Relaxed structures: Li2TaNbO6

A uniaxial stress strained Li2TaNbO6 along [1-100]. Positive strain is tensile. Indices refer to the conventional cell of the ordered crystal (R-3). The atoms and the rest of the lattice relaxed, so that the only stress is the imposed one.

Li2TaNbO6 (R-3), +0.8% uniaxial strain along [1-100], relaxed in PBE (VASP):
{"group": "P-1", "cell": {"a": 5.205, "b": 5.24, "c": 5.499, "alpha": 90.14, "beta": 118.23, "gamma": 119.78}, "sites": [["Li", "2i", 0.4482, 0.2235, 0.6715], ["Nb", "1g", 0, 0.5, 0.5], ["O", "2i", 0.1125, 0.2432, 0.7434], ["O", "2i", 0.1256, 0.3685, 0.2562], ["O", "2i", 0.4994, 0.8686, 0.7424], ["Ta", "1a", 0, 0, 0]]}

Li2TaNbO6 (R-3), +1.6% uniaxial strain along [1-100], relaxed in PBE (VASP):
{"group": "P-1", "cell": {"a": 5.201, "b": 5.271, "c": 5.488, "alpha": 90.28, "beta": 118.25, "gamma": 119.56}, "sites": [["Li", "2i", 0.451, 0.2243, 0.6748], ["Nb", "1g", 0, 0.5, 0.5], ["O", "2i", 0.1119, 0.2435, 0.7438], ["O", "2i", 0.1238, 0.3669, 0.2554], ["O", "2i", 0.4986, 0.867, 0.7417], ["Ta", "1a", 0, 0, 0]]}

Li2TaNbO6 (R-3), +2.4% uniaxial strain along [1-100], relaxed in PBE (VASP):
{"group": "P-1", "cell": {"a": 5.196, "b": 5.301, "c": 5.477, "alpha": 90.41, "beta": 118.27, "gamma": 119.35}, "sites": [["Li", "2i", 0.4534, 0.2248, 0.6776], ["Nb", "1g", 0, 0.5, 0.5], ["O", "2i", 0.1114, 0.2438, 0.7442], ["O", "2i", 0.1218, 0.3652, 0.2545], ["O", "2i", 0.4979, 0.8654, 0.7408], ["Ta", "1a", 0, 0, 0]]}

Li2TaNbO6 (R-3), +2.4% uniaxial strain along [1-100], other dimensions held, relaxed in PBE (VASP):
{"group": "P-1", "cell": {"a": 5.21, "b": 5.304, "c": 5.521, "alpha": 61.66, "beta": 61.84, "gamma": 60.58}, "sites": [["Li", "2i", 0.2255, 0.2229, 0.3262], ["Nb", "1h", 0.5, 0.5, 0.5], ["O", "2i", 0.1358, 0.7568, 0.7437], ["O", "2i", 0.2412, 0.6356, 0.2573], ["O", "2i", 0.3666, 0.1351, 0.7431], ["Ta", "1a", 0, 0, 0]]}
